Relaxed structures: ZrSiC2

A uniaxial stress strained ZrSiC2 along [1-100]. Positive strain is tensile. Indices refer to the conventional cell of the ordered crystal (P3m1). The atoms and the rest of the lattice relaxed, so that the only stress is the imposed one.

ZrSiC2 (P3m1), relaxed in PBE (VASP):
{"group": "P3m1", "cell": {"a": 3.342, "c": 11.133}, "sites": [["C", "1a", 0, 0, 0.2809], ["C", "1b", "1/3", "2/3", 0.7212], ["C", "1c", "2/3", "1/3", 0.0029], ["C", "1c", "2/3", "1/3", 0.4995], ["Si", "1a", 0, 0, 0.4479], ["Si", "1c", "2/3", "1/3", 0.6728], ["Zr", "1b", "1/3", "2/3", 0.925], ["Zr", "1c", "2/3", "1/3", 0.2019]]}

ZrSiC2 (P3m1), +1% uniaxial strain along [1-100], relaxed in PBE (VASP):
{"group": "Cm", "cell": {"a": 5.847, "b": 3.334, "c": 11.107, "beta": 90.2}, "sites": [["C", "2a", 0.0006, 0, 0.7213], ["C", "2a", 0.1665, 0.5, 0.0027], ["C", "2a", 0.1677, 0.5, 0.4994], ["C", "2a", 0.3341, 0, 0.2804], ["Si", "2a", 0.1668, 0.5, 0.673], ["Si", "2a", 0.3342, 0, 0.4477], ["Zr", "2a", 0.1654, 0.5, 0.2022], ["Zr", "2a", 0.498, 0.5, 0.9254]]}

ZrSiC2 (P3m1), +2% uniaxial strain along [1-100], relaxed in PBE (VASP):
{"group": "Cm", "cell": {"a": 5.904, "b": 3.327, "c": 11.079, "beta": 90.22}, "sites": [["C", "2a", 0.0005, 0, 0.7214], ["C", "2a", 0.1645, 0.5, 0.0025], ["C", "2a", 0.1691, 0.5, 0.4992], ["C", "2a", 0.3364, 0, 0.2799], ["Si", "2a", 0.1663, 0.5, 0.6731], ["Si", "2a", 0.3354, 0, 0.4475], ["Zr", "2a", 0.166, 0.5, 0.2025], ["Zr", "2a", 0.4949, 0.5, 0.9259]]}

ZrSiC2 (P3m1), +3% uniaxial strain along [1-100], relaxed in PBE (VASP):
{"group": "Cm", "cell": {"a": 5.962, "b": 3.321, "c": 11.05, "beta": 90.25}, "sites": [["C", "2a", 0.0005, 0, 0.7216], ["C", "2a", 0.1634, 0.5, 0.0023], ["C", "2a", 0.1704, 0.5, 0.499], ["C", "2a", 0.3383, 0, 0.2793], ["Si", "2a", 0.1656, 0.5, 0.6732], ["Si", "2a", 0.3363, 0, 0.4473], ["Zr", "2a", 0.1663, 0.5, 0.2029], ["Zr", "2a", 0.4926, 0.5, 0.9264]]}

ZrSiC2 (P3m1), +3% uniaxial strain along [1-100], other dimensions held, relaxed in PBE (VASP):
{"group": "Cm", "cell": {"a": 5.962, "b": 3.342, "c": 11.133, "beta": 90.0}, "sites": [["C", "2a", 0.1636, 0.5, 0.9975], ["C", "2a", 0.1697, 0.5, 0.5009], ["C", "2a", 0.3381, 0, 0.7206], ["C", "2a", 0.4996, 0.5, 0.2781], ["Si", "2a", 0.1651, 0.5, 0.3271], ["Si", "2a", 0.3359, 0, 0.5531], ["Zr", "2a", 0.1674, 0.5, 0.7972], ["Zr", "2a", 0.4939, 0.5, 0.0735]]}
